Relaxed structures: CdZnTe2

A uniaxial stress strained CdZnTe2 along [11-20]. Positive strain is tensile. The atoms and the rest of the lattice relaxed, so that the only stress is the imposed one.

CdZnTe2 (P3m1), -1.5% uniaxial strain along [11-20], relaxed in PBEsol (GPAW):
{"group": "Cm", "cell": {"a": 7.686, "b": 4.344, "c": 7.323, "beta": 90.02}, "sites": [["Cd", "2a", 0.3329, 0, 0.4935], ["Te", "2a", 0.163, 0.5, 0.6426], ["Te", "2a", 0.3364, 0, 0.1128], ["Zn", "2a", 0.1676, 0.5, 0.0012]]}

CdZnTe2 (P3m1), -0.75% uniaxial strain along [11-20], relaxed in PBEsol (GPAW):
{"group": "Cm", "cell": {"a": 7.662, "b": 4.377, "c": 7.313, "beta": 90.01}, "sites": [["Cd", "2a", 0.3331, 0, 0.4939], ["Te", "2a", 0.1648, 0.5, 0.6421], ["Te", "2a", 0.3349, 0, 0.1125], ["Zn", "2a", 0.1672, 0.5, 0.0014]]}

CdZnTe2 (P3m1), +0.75% uniaxial strain along [11-20], relaxed in PBEsol (GPAW):
{"group": "Cm", "cell": {"a": 7.614, "b": 4.443, "c": 7.292, "beta": 90.01}, "sites": [["Cd", "2a", 0.1664, 0.5, 0.4948], ["Te", "2a", 0.1683, 0.5, 0.112], ["Te", "2a", 0.3314, 0, 0.6413], ["Zn", "2a", 0.3339, 0, 0.0019]]}

CdZnTe2 (P3m1), +1.5% uniaxial strain along [11-20], relaxed in PBEsol (GPAW):
{"group": "Cm", "cell": {"a": 7.589, "b": 4.476, "c": 7.281, "beta": 90.01}, "sites": [["Cd", "2a", 0.166, 0.5, 0.4952], ["Te", "2a", 0.17, 0.5, 0.1117], ["Te", "2a", 0.3294, 0, 0.641], ["Zn", "2a", 0.3346, 0, 0.0021]]}

CdZnTe2 (P3m1), +1.5% uniaxial strain along [11-20], other dimensions held, relaxed in PBEsol (GPAW):
{"group": "Cm", "cell": {"a": 7.638, "b": 4.476, "c": 7.302, "beta": 90.0}, "sites": [["Cd", "2a", 0.1663, 0.5, 0.5045], ["Te", "2a", 0.1689, 0.5, 0.8881], ["Te", "2a", 0.3307, 0, 0.3592], ["Zn", "2a", 0.3341, 0, 0.9981]]}
